Relaxed structures: MgPd2As

The outermost plane of Mg on both faces of a (001) film of MgPd2As was replaced by Zn, Cd or In. The film has 24 atoms in its cell. They relaxed, at the in-plane lattice that an earlier step gave it.

A (001) film of MgPd2As, about 8 Å thick (on the ordered crystal's own axes), relaxed in PBEsol:
24
Lattice="6.6302 0 0 0 7.0607 0 0 0 20.3348" pbc="T T F"
As 3.977 5.296 6.525
Mg 0.102 1.765 6.877
Pd 1.994 3.926 7.127
Pd 1.994 6.665 7.127
Pd 4.633 0.297 7.818
Pd 4.633 3.233 7.818
As 2.575 1.765 8.023
Mg 6.47 5.296 8.062
Mg 3.233 5.296 9.292
As 5.751 1.765 9.517
Pd 1.304 0.398 9.772
Pd 1.304 3.132 9.772
Pd 5.327 3.928 10.563
Pd 5.327 6.663 10.563
As 0.879 5.296 10.818
Mg 3.398 1.765 11.043
Mg 0.16 1.765 12.273
As 4.055 5.296 12.312
Pd 1.997 3.827 12.517
Pd 1.997 6.764 12.517
Pd 4.636 0.396 13.208
Pd 4.636 3.134 13.208
Mg 6.528 5.296 13.458
As 2.654 1.765 13.81

A (001) film of MgPd2As, about 8 Å thick (on the ordered crystal's own axes), with Zn for the outermost Mg, relaxed in PBEsol:
24
Lattice="6.6302 0 0 0 7.0607 0 0 0 20.2842" pbc="T T F"
As 3.923 5.296 6.484
Zn 0.183 1.765 7.046
Pd 1.975 3.897 7.119
Pd 1.975 6.694 7.119
Pd 4.691 0.308 7.707
Pd 4.691 3.222 7.707
As 2.61 1.765 8.042
Mg 6.465 5.296 8.03
Mg 3.224 5.296 9.219
As 5.748 1.765 9.482
Pd 1.322 0.402 9.801
Pd 1.322 3.129 9.801
Pd 5.309 3.932 10.483
Pd 5.309 6.659 10.483
As 0.882 5.296 10.802
Mg 3.406 1.765 11.065
As 4.02 5.296 12.242
Mg 0.165 1.765 12.254
Pd 1.939 3.839 12.577
Pd 1.939 6.752 12.577
Pd 4.655 0.367 13.165
Pd 4.655 3.164 13.165
Zn 6.447 5.296 13.239
As 2.707 1.765 13.8

A (001) film of MgPd2As, about 8 Å thick (on the ordered crystal's own axes), with Cd for the outermost Mg, relaxed in PBEsol:
24
Lattice="6.6302 0 0 0 7.0607 0 0 0 20.2842" pbc="T T F"
As 3.892 5.296 6.496
Cd 0.048 1.765 6.656
Pd 1.935 3.902 7.084
Pd 1.935 6.689 7.084
Pd 4.589 0.292 7.777
Pd 4.589 3.238 7.777
As 2.548 1.765 8.021
Mg 6.436 5.296 8.05
Mg 3.2 5.296 9.246
As 5.755 1.765 9.462
Pd 1.314 0.398 9.787
Pd 1.314 3.133 9.787
Pd 5.317 3.928 10.497
Pd 5.317 6.663 10.497
As 0.876 5.296 10.822
Mg 3.43 1.765 11.039
Mg 0.194 1.765 12.234
As 4.083 5.296 12.263
Pd 2.041 3.823 12.507
Pd 2.041 6.769 12.507
Pd 4.695 0.372 13.201
Pd 4.695 3.159 13.201
Cd 6.583 5.296 13.628
As 2.739 1.765 13.788

A (001) film of MgPd2As, about 8 Å thick (on the ordered crystal's own axes), with In for the outermost Mg, relaxed in PBEsol:
24
Lattice="6.6302 0 0 0 7.0607 0 0 0 20.2842" pbc="T T F"
As 3.955 5.296 6.46
In 0.121 1.765 6.689
Pd 1.995 3.891 7.083
Pd 1.995 6.7 7.083
Pd 4.671 0.295 7.746
Pd 4.671 3.236 7.746
Mg 6.488 5.296 7.998
As 2.631 1.765 8.082
Mg 3.234 5.296 9.199
As 5.743 1.765 9.513
Pd 1.307 0.4 9.767
Pd 1.307 3.13 9.767
Pd 5.323 3.931 10.517
Pd 5.323 6.66 10.517
As 0.887 5.296 10.771
Mg 3.396 1.765 11.085
As 3.999 5.296 12.203
Mg 0.142 1.765 12.286
Pd 1.959 3.825 12.538
Pd 1.959 6.766 12.538
Pd 4.635 0.36 13.201
Pd 4.635 3.17 13.201
In 6.509 5.296 13.596
As 2.675 1.765 13.824
